Relaxed structures: AgSnF6

In AgSnF6, every Sn atom was replaced by Si or Pb. Each began in the structure of AgSnF6, and the atoms and the lattice relaxed within its symmetry.

AgSnF6 (P-1), relaxed in HSE06:
{"group": "P-1", "cell": {"a": 5.516, "b": 5.713, "c": 5.748, "alpha": 61.97, "beta": 89.91, "gamma": 62.02}, "sites": [["Ag", "1a", 0, 0, 0], ["F", "2i", 0.1762, 0.0959, 0.2435], ["F", "2i", 0.2402, 0.1012, 0.7261], ["F", "2i", 0.3893, 0.4318, 0.2833], ["Sn", "1f", 0.5, 0, 0.5]]}

AgSiF6 (P-1), relaxed in PBEsol (doubtful):
{"group": "P-1", "cell": {"a": 4.856, "b": 5.072, "c": 5.231, "alpha": 116.45, "beta": 90.08, "gamma": 116.29}, "sites": [["Ag", "1a", 0, 0, 0], ["F", "2i", 0.1721, 0.6298, 0.309], ["F", "2i", 0.2972, 0.1557, 0.741], ["F", "2i", 0.4148, 0.1474, 0.2868], ["Si", "1f", 0.5, 0, 0.5]]}

AgSiF6 (P-1), relaxed in r2SCAN:
{"group": "P-1", "cell": {"a": 4.821, "b": 4.957, "c": 5.2, "alpha": 115.44, "beta": 90.41, "gamma": 116.9}, "sites": [["Ag", "1a", 0, 0, 0], ["F", "2i", 0.1646, 0.6267, 0.3053], ["F", "2i", 0.2955, 0.1582, 0.7325], ["F", "2i", 0.4288, 0.1557, 0.2843], ["Si", "1f", 0.5, 0, 0.5]]}

AgSiF6 (P-1), relaxed in HSE06:
{"group": "P-1", "cell": {"a": 4.927, "b": 5.22, "c": 5.314, "alpha": 62.3, "beta": 89.84, "gamma": 63.88}, "sites": [["Ag", "1a", 0, 0, 0], ["F", "2i", 0.1829, 0.3666, 0.3139], ["F", "2i", 0.3068, 0.8569, 0.753], ["F", "2i", 0.3876, 0.8641, 0.3018], ["Si", "1f", 0.5, 0, 0.5]]}

AgPbF6 (P-1), relaxed in PBEsol (doubtful):
{"group": "P-1", "cell": {"a": 5.538, "b": 5.629, "c": 5.83, "alpha": 62.64, "beta": 89.85, "gamma": 61.82}, "sites": [["Ag", "1a", 0, 0, 0], ["F", "2i", 0.1398, 0.1064, 0.2496], ["F", "2i", 0.2444, 0.1158, 0.7504], ["F", "2i", 0.3832, 0.4612, 0.2698], ["Pb", "1f", 0.5, 0, 0.5]]}

AgPbF6 (P-1), relaxed in r2SCAN (doubtful: it relaxed to a cell whose proportions differ from the given one's by over 8%):
{"group": "P-1", "cell": {"a": 5.153, "b": 5.283, "c": 5.83, "alpha": 88.99, "beta": 65.37, "gamma": 62.05}, "sites": [["Ag", "1a", 0, 0, 0], ["F", "2i", 0.1347, 0.1229, 0.2535], ["F", "2i", 0.1677, 0.2322, 0.7403], ["F", "2i", 0.4591, 0.4357, 0.2729], ["Pb", "1g", 0, 0.5, 0.5]]}

AgPbF6 (P-1), relaxed in HSE06:
{"group": "P-1", "cell": {"a": 5.785, "b": 5.898, "c": 5.969, "alpha": 61.15, "beta": 62.45, "gamma": 89.97}, "sites": [["Ag", "1a", 0, 0, 0], ["F", "2i", 0.1991, 0.2323, 0.0665], ["F", "2i", 0.2308, 0.7333, 0.07], ["F", "2i", 0.3558, 0.2771, 0.4439], ["Pb", "1e", 0.5, 0.5, 0]]}

AgPbF6 (P-1), held on the lattice of AgSnF6, relaxed in PBEsol (doubtful):
{"group": "P-1", "cell": {"a": 5.273, "b": 5.41, "c": 5.682, "alpha": 63.7, "beta": 89.62, "gamma": 61.53}, "sites": [["Ag", "1a", 0, 0, 0], ["F", "2i", 0.1021, 0.1446, 0.2494], ["F", "2i", 0.2431, 0.1568, 0.7503], ["F", "2i", 0.4254, 0.4543, 0.2684], ["Pb", "1f", 0.5, 0, 0.5]]}

AgPbF6 (P-1), held on the lattice of AgSnF6, relaxed in r2SCAN:
{"group": "P-1", "cell": {"a": 5.162, "b": 5.167, "c": 5.672, "alpha": 88.98, "beta": 65.2, "gamma": 61.23}, "sites": [["Ag", "1a", 0, 0, 0], ["F", "2i", 0.154, 0.0985, 0.255], ["F", "2i", 0.1808, 0.2388, 0.7464], ["F", "2i", 0.4539, 0.4472, 0.2686], ["Pb", "1g", 0, 0.5, 0.5]]}

AgPbF6 (P-1), held on the lattice of AgSnF6, relaxed in HSE06:
{"group": "P-1", "cell": {"a": 5.514, "b": 5.712, "c": 5.745, "alpha": 61.99, "beta": 89.94, "gamma": 62.04}, "sites": [["Ag", "1a", 0, 0, 0], ["F", "2i", 0.14, 0.1173, 0.2413], ["F", "2i", 0.2417, 0.1186, 0.7433], ["F", "2i", 0.406, 0.4426, 0.2748], ["Pb", "1f", 0.5, 0, 0.5]]}
